Crystal record: ScNbO4 (P21212)

ScNbO4 was built from InNbO4 (P2/c) by rearranging the Nb and In atoms into a pattern of space group P21212, then replacing In by Sc.

Method
HSE06: hybrid DFT (our DFT code), gave the structure
r2SCAN: meta-GGA DFT (our DFT code), relaxed for itself
RPA@r2SCAN: random-phase approximation (VASP), at the HSE06 geometry
SevenNet-0: machine-learned potential, relaxed for itself

Computing times, on virtual CPUs of a shared AMD EPYC server
Method | k-points | One run
HSE06 (our DFT code) | 5×5×4 | 70 s on 2 CPUs
HSE06 (VASP) | 3×3×3 | not given
r2SCAN (our DFT code) | 5×5×4 | 41 s on 1 CPU
mBJ (VASP) | 5×5×4 | not given
mTASK (VASP) | 5×5×4 | not given
HSEsol (VASP) | 3×3×3 | not given
RPA@r2SCAN (VASP) | n/a | not given
SevenNet-0 | n/a | under 1 s on 1 CPU
One run is the wall time to compute the 12-atom cell from scratch, at fixed geometry with those k-points, plus any analysis of its bands, orbitals and charges, which differs between methods. Semilocal runs correct the energies, forces and stresses of HSE06 (VASP) for a coarse k-mesh, and a single run's time leaves them out. The RPA's time for a cell covers about twenty starts of its program, on the primitive cell and several k-meshes, which count as one run.

The RPA's numerical error is about 5 meV per atom in a crystal with a clear gap and 15 in one without, or at times three times that, so it doesn't resolve smaller differences.

Structure
The crystal is orthorhombic, P21212 (No. 18), with a = 4.723 Å, b = 5.151 Å, c = 5.720 Å. Its sites are O 4c (0.217, 0.339, 0.648), 4c (0.266, 0.323, 0.122); Nb 2b (1/2, 0, 0.100); Sc 2a (0, 0, 0.580). Sc has 6 O at 2.05 to 2.23 Å; Nb has 6 O at 1.95 to 2.00 Å.

Properties
Property | Method and value
Band gap (eV) | HSE06 gives 4.14, r2SCAN gives 3.03
Formation energy (eV/atom) | HSE06 gives −3.174, r2SCAN gives −3.314, RPA@r2SCAN gives −3.226, SevenNet-0 gives −3.009
Volume per atom (Å³) | HSE06 gives 11.60, r2SCAN gives 11.68, SevenNet-0 gives 12.09
Harmonic-mean electron mass (m_e) | r2SCAN gives 2.008
Harmonic-mean hole mass (m_e) | r2SCAN gives 1.71

In HSE06 the gap is direct; the valence edge is mainly O p; the conduction edge is mainly Nb d.

Stability
At 0 K, PBEsol in our DFT code finds no imaginary vibration at the zone centre, though SevenNet-0 finds a vibration that is very soft or unstable.